Relaxed structures: Fe3PO7

One point defect at a time was put into Fe3PO7: O vacancy (3-fold site); P-on-Fe antisite; P interstitial. The perfect cell has 33 atoms. Its lattice was held, and the atoms relaxed.

A neutral O vacancy (3-fold site) in Fe3PO7 (R3m), 33-atom cell, spin-polarized, not the ground state, relaxed in r2SCAN (VASP):
32
Lattice="0 0 -6.9033 -4.0215 -6.9655 0 -8.0431 0 0" pbc="T T T"
O -3.991 -5.534 -6.557
O -1.224 -0.742 -6.557
O -6.794 -0.721 -6.236
O -7.908 -4.722 -6.148
O -5.439 -3.296 -6.031
O -3.887 -0.607 -6.031
O -2.452 -3.228 -5.714
Fe -5.395 -1.529 -5.348
Fe -3.997 -4.242 -5.154
Fe -2.346 -1.383 -5.154
P -7.845 -4.758 -4.601
O -6.551 -5.505 -4.25
O -9.071 -5.517 -4.104
O -7.8 -3.317 -4.104
O -4.2 -2.219 -3.89
O -3.842 -5.283 -3.55
O -1.367 -0.997 -3.55
Fe -5.425 -6.155 -2.862
Fe -10.293 -6.089 -2.762
Fe -7.916 -1.972 -2.762
P -4.444 -2.078 -2.352
O -5.814 -2.719 -2.068
O -4.574 -0.571 -2.068
O -3.309 -2.733 -1.6
O -7.785 -0.149 -1.585
O -6.456 -5.56 -1.375
O -9.647 -5.345 -1.138
O -8.237 -2.904 -1.138
Fe -8.05 -6.313 -0.564
Fe -6.601 -3.803 -0.564
Fe -9.918 -3.561 -0.601
P -7.969 -0.043 -0.021

A neutral O vacancy (3-fold site) in Fe3PO7 (R3m), 33-atom cell, spin-polarized, not the ground state, relaxed in PBEsol (VASP):
32
Lattice="0 0 -6.9195 -4.0249 -6.9713 0 -8.0498 0 0" pbc="T T T"
O -3.966 -5.545 -6.578
O -1.205 -0.764 -6.578
O -7.921 -4.722 -6.163
O -6.77 -0.739 -6.222
O -5.433 -3.318 -6.074
O -3.868 -0.608 -6.074
O -2.468 -3.223 -5.716
Fe -5.353 -1.557 -5.394
Fe -3.997 -4.269 -5.165
Fe -2.326 -1.375 -5.165
P -7.848 -4.764 -4.606
O -6.543 -5.518 -4.259
O -9.082 -5.529 -4.103
O -7.802 -3.313 -4.103
O -4.234 -2.203 -3.899
O -3.827 -5.298 -3.55
O -1.35 -1.008 -3.55
Fe -5.418 -6.167 -2.872
Fe -10.286 -6.096 -2.75
Fe -7.914 -1.987 -2.75
P -4.492 -2.054 -2.357
O -5.876 -2.697 -2.074
O -4.627 -0.534 -2.074
O -3.355 -2.711 -1.589
O -7.741 -0.178 -1.589
O -6.454 -5.569 -1.383
O -9.665 -5.317 -1.148
O -8.277 -2.914 -1.148
Fe -8.059 -6.296 -0.573
Fe -6.627 -3.815 -0.573
Fe -9.975 -3.536 -0.599
P -7.945 -0.061 -0.019

A neutral P-on-Fe antisite in Fe3PO7 (R3m), 33-atom cell, spin-polarized, not the ground state, relaxed in r2SCAN (VASP):
33
Lattice="0 0 -6.9033 -4.0215 -6.9655 0 -8.0431 0 0" pbc="T T T"
P -0.105 -0.032 -6.864
O -1.149 -1.116 -6.45
O -6.749 -0.437 -6.427
O -4.516 -5.649 -6.27
O -8.104 -4.522 -6.196
O -5.585 -3.135 -5.948
O -2.595 -3.212 -5.804
O -4.017 -0.449 -5.821
Fe -4.097 -4.112 -5.187
Fe -5.57 -1.384 -5.192
Fe -2.565 -1.405 -5.001
P -7.959 -4.47 -4.653
O -9.21 -5.362 -4.207
O -6.695 -5.129 -4.154
O -8.126 -3.048 -4.175
O -4.134 -2.434 -3.785
O -3.543 -5.261 -3.555
O -1.558 -0.678 -3.562
O -6.392 -0.487 -3.554
P -10.258 -5.949 -3.183
Fe -8.067 -1.624 -2.804
Fe -5.52 -5.885 -2.738
P -4.057 -2.629 -2.228
O -5.046 -3.772 -1.892
O -2.624 -2.984 -1.861
O -9.722 -5.729 -1.791
O -4.494 -1.338 -1.564
O -4.191 -6.922 -1.501
O -7.77 -2.826 -1.352
O -6.79 -5.753 -1.288
Fe -8.324 -6.643 -0.657
Fe -6.484 -3.958 -0.536
Fe -9.428 -2.984 -0.384

A neutral P-on-Fe antisite in Fe3PO7 (R3m), 33-atom cell, spin-polarized, not the ground state, relaxed in PBEsol (VASP):
33
Lattice="0 0 -6.9195 -4.0249 -6.9713 0 -8.0498 0 0" pbc="T T T"
P -0.105 -0.034 -6.882
O -1.161 -1.122 -6.466
O -6.749 -0.46 -6.439
O -4.508 -5.651 -6.279
O -8.125 -4.537 -6.223
O -5.619 -3.138 -5.939
O -2.583 -3.248 -5.806
O -4.012 -0.467 -5.84
Fe -4.115 -4.113 -5.185
Fe -5.575 -1.379 -5.225
Fe -2.567 -1.431 -5.022
P -7.974 -4.489 -4.667
O -9.232 -5.401 -4.231
O -6.7 -5.15 -4.165
O -8.151 -3.06 -4.17
O -4.113 -2.417 -3.801
O -1.549 -0.689 -3.582
O -6.417 -0.52 -3.563
O -3.567 -5.27 -3.546
P -10.28 -5.972 -3.181
Fe -5.516 -5.896 -2.757
Fe -8.066 -1.617 -2.835
P -4.05 -2.603 -2.232
O -5.055 -3.742 -1.895
O -9.726 -5.742 -1.787
O -2.607 -2.966 -1.843
O -4.478 -1.293 -1.575
O -4.186 -6.935 -1.514
O -7.802 -2.797 -1.355
O -6.764 -5.742 -1.298
Fe -8.306 -6.614 -0.661
Fe -6.496 -3.93 -0.546
Fe -9.445 -2.987 -0.356
